Relaxed structures: Ni2Ge

In Ni2Ge, one Ni atom in 24 (14-fold site) was replaced by Co, Pt or Au. All runs used one cell of 36 atoms, in which the atoms and the lattice relaxed.

Ni2Ge (P63/mmc), relaxed in r2SCAN+rVV10:
{"group": "P6_3/mmc", "cell": {"a": 3.968, "c": 5.013}, "sites": [["Ge", "2c", "1/3", "2/3", 0.25], ["Ni", "2a", 0, 0, 0], ["Ni", "2d", "1/3", "2/3", 0.75]]}

Ni2Ge (P63/mmc), relaxed in HSE06:
{"group": "P6_3/mmc", "cell": {"a": 3.965, "c": 5.048}, "sites": [["Ge", "2c", "1/3", "2/3", 0.25], ["Ni", "2a", 0, 0, 0], ["Ni", "2d", "1/3", "2/3", 0.75]]}

Co substituting for Ni (14-fold site) in Ni2Ge (P63/mmc), 1 in 24, relaxed in r2SCAN:
{"group": "P-31m", "cell": {"a": 6.889, "c": 10.065}, "sites": [["Co", "1a", 0, 0, 0], ["Ge", "6k", 0, 0.3281, 0.1229], ["Ge", "6k", 0, 0.3328, 0.6244], ["Ni", "1b", 0, 0, 0.5], ["Ni", "2c", "1/3", "2/3", 0], ["Ni", "2d", "1/3", "2/3", 0.5], ["Ni", "2e", 0, 0, 0.2495], ["Ni", "4h", "1/3", "2/3", 0.2504], ["Ni", "6k", 0, 0.3343, 0.3744], ["Ni", "6k", 0, 0.3381, 0.8736]]}

Co substituting for Ni (14-fold site) in Ni2Ge (P63/mmc), 1 in 24, relaxed in PBEsol:
{"group": "P-31m", "cell": {"a": 6.877, "c": 10.024}, "sites": [["Co", "1a", 0, 0, 0], ["Ge", "6k", 0, 0.3279, 0.1228], ["Ge", "6k", 0, 0.3327, 0.6243], ["Ni", "1b", 0, 0, 0.5], ["Ni", "2c", "1/3", "2/3", 0], ["Ni", "2d", "1/3", "2/3", 0.5], ["Ni", "2e", 0, 0, 0.2496], ["Ni", "4h", "1/3", "2/3", 0.2504], ["Ni", "6k", 0, 0.3343, 0.3743], ["Ni", "6k", 0, 0.3384, 0.8734]]}

Co substituting for Ni (14-fold site) in Ni2Ge (P63/mmc), 1 in 24, relaxed in r2SCAN+rVV10:
{"group": "P-31m", "cell": {"a": 6.87, "c": 10.022}, "sites": [["Co", "1a", 0, 0, 0], ["Ge", "6k", 0, 0.3282, 0.1229], ["Ge", "6k", 0, 0.3326, 0.6243], ["Ni", "1b", 0, 0, 0.5], ["Ni", "2c", "1/3", "2/3", 0], ["Ni", "2d", "1/3", "2/3", 0.5], ["Ni", "2e", 0, 0, 0.2496], ["Ni", "4h", "1/3", "2/3", 0.2504], ["Ni", "6k", 0, 0.3345, 0.3743], ["Ni", "6k", 0, 0.3381, 0.8735]]}

Co substituting for Ni (14-fold site) in Ni2Ge (P63/mmc), 1 in 24, relaxed in HSE06:
{"group": "P-31m", "cell": {"a": 6.864, "c": 10.09}, "sites": [["Co", "1a", 0, 0, 0], ["Ge", "6k", 0, 0.3278, 0.123], ["Ge", "6k", 0, 0.3316, 0.6242], ["Ni", "1b", 0, 0, 0.5], ["Ni", "2c", "1/3", "2/3", 0], ["Ni", "2d", "1/3", "2/3", 0.5], ["Ni", "2e", 0, 0, 0.2497], ["Ni", "4h", "1/3", "2/3", 0.2502], ["Ni", "6k", 0, 0.3356, 0.3745], ["Ni", "6k", 0, 0.3378, 0.8747]]}

Pt substituting for Ni (14-fold site) in Ni2Ge (P63/mmc), 1 in 24, relaxed in r2SCAN:
{"group": "P-31m", "cell": {"a": 6.918, "c": 10.139}, "sites": [["Ge", "6k", 0, 0.3317, 0.6237], ["Ge", "6k", 0, 0.3426, 0.128], ["Ni", "1b", 0, 0, 0.5], ["Ni", "2c", "1/3", "2/3", 0], ["Ni", "2d", "1/3", "2/3", 0.5], ["Ni", "2e", 0, 0, 0.258], ["Ni", "4h", "1/3", "2/3", 0.2502], ["Ni", "6k", 0, 0.3286, 0.8696], ["Ni", "6k", 0, 0.3356, 0.3763], ["Pt", "1a", 0, 0, 0]]}

Pt substituting for Ni (14-fold site) in Ni2Ge (P63/mmc), 1 in 24, relaxed in PBEsol:
{"group": "P-31m", "cell": {"a": 6.906, "c": 10.09}, "sites": [["Ge", "6k", 0, 0.3318, 0.6237], ["Ge", "6k", 0, 0.3429, 0.1276], ["Ni", "1b", 0, 0, 0.5], ["Ni", "2c", "1/3", "2/3", 0], ["Ni", "2d", "1/3", "2/3", 0.5], ["Ni", "2e", 0, 0, 0.2578], ["Ni", "4h", "1/3", "2/3", 0.2502], ["Ni", "6k", 0, 0.3281, 0.87], ["Ni", "6k", 0, 0.3355, 0.3762], ["Pt", "1a", 0, 0, 0]]}

Pt substituting for Ni (14-fold site) in Ni2Ge (P63/mmc), 1 in 24, relaxed in r2SCAN+rVV10:
{"group": "P-31m", "cell": {"a": 6.899, "c": 10.094}, "sites": [["Ge", "6k", 0, 0.332, 0.6237], ["Ge", "6k", 0, 0.3425, 0.1279], ["Ni", "1b", 0, 0, 0.5], ["Ni", "2c", "1/3", "2/3", 0], ["Ni", "2d", "1/3", "2/3", 0.5], ["Ni", "2e", 0, 0, 0.2579], ["Ni", "4h", "1/3", "2/3", 0.2503], ["Ni", "6k", 0, 0.3287, 0.8698], ["Ni", "6k", 0, 0.3354, 0.3762], ["Pt", "1a", 0, 0, 0]]}

Pt substituting for Ni (14-fold site) in Ni2Ge (P63/mmc), 1 in 24, relaxed in HSE06:
{"group": "P-31m", "cell": {"a": 6.893, "c": 10.163}, "sites": [["Ge", "6k", 0, 0.3298, 0.6234], ["Ge", "6k", 0, 0.3418, 0.1282], ["Ni", "1b", 0, 0, 0.5], ["Ni", "2c", "1/3", "2/3", 0], ["Ni", "2d", "1/3", "2/3", 0.5], ["Ni", "2e", 0, 0, 0.258], ["Ni", "4h", "1/3", "2/3", 0.2499], ["Ni", "6k", 0, 0.3293, 0.8695], ["Ni", "6k", 0, 0.3378, 0.3763], ["Pt", "1a", 0, 0, 0]]}

Au substituting for Ni (14-fold site) in Ni2Ge (P63/mmc), 1 in 24, relaxed in r2SCAN:
{"group": "P-31m", "cell": {"a": 6.932, "c": 10.169}, "sites": [["Au", "1a", 0, 0, 0], ["Ge", "6k", 0, 0.332, 0.6237], ["Ge", "6k", 0, 0.3534, 0.1304], ["Ni", "1b", 0, 0, 0.5], ["Ni", "2c", "1/3", "2/3", 0], ["Ni", "2d", "1/3", "2/3", 0.5], ["Ni", "2e", 0, 0, 0.2604], ["Ni", "4h", "1/3", "2/3", 0.2502], ["Ni", "6k", 0, 0.3194, 0.8684], ["Ni", "6k", 0, 0.335, 0.3772]]}

Au substituting for Ni (14-fold site) in Ni2Ge (P63/mmc), 1 in 24, relaxed in PBEsol:
{"group": "P-31m", "cell": {"a": 6.921, "c": 10.113}, "sites": [["Au", "1a", 0, 0, 0], ["Ge", "6k", 0, 0.3322, 0.6239], ["Ge", "6k", 0, 0.3528, 0.13], ["Ni", "1b", 0, 0, 0.5], ["Ni", "2c", "1/3", "2/3", 0], ["Ni", "2d", "1/3", "2/3", 0.5], ["Ni", "2e", 0, 0, 0.26], ["Ni", "4h", "1/3", "2/3", 0.2501], ["Ni", "6k", 0, 0.3197, 0.8694], ["Ni", "6k", 0, 0.3347, 0.377]]}

Au substituting for Ni (14-fold site) in Ni2Ge (P63/mmc), 1 in 24, relaxed in r2SCAN+rVV10:
{"group": "P-31m", "cell": {"a": 6.914, "c": 10.12}, "sites": [["Au", "1a", 0, 0, 0], ["Ge", "6k", 0, 0.3324, 0.6238], ["Ge", "6k", 0, 0.353, 0.1303], ["Ni", "1b", 0, 0, 0.5], ["Ni", "2c", "1/3", "2/3", 0], ["Ni", "2d", "1/3", "2/3", 0.5], ["Ni", "2e", 0, 0, 0.2601], ["Ni", "4h", "1/3", "2/3", 0.2503], ["Ni", "6k", 0, 0.3198, 0.8689], ["Ni", "6k", 0, 0.3345, 0.3771]]}

Au substituting for Ni (14-fold site) in Ni2Ge (P63/mmc), 1 in 24, relaxed in HSE06:
{"group": "P-31m", "cell": {"a": 6.906, "c": 10.203}, "sites": [["Au", "1a", 0, 0, 0], ["Ge", "6k", 0, 0.33, 0.623], ["Ge", "6k", 0, 0.3548, 0.1306], ["Ni", "1b", 0, 0, 0.5], ["Ni", "2c", "1/3", "2/3", 0], ["Ni", "2d", "1/3", "2/3", 0.5], ["Ni", "2e", 0, 0, 0.2605], ["Ni", "4h", "1/3", "2/3", 0.2495], ["Ni", "6k", 0, 0.3179, 0.8666], ["Ni", "6k", 0, 0.3372, 0.3773]]}
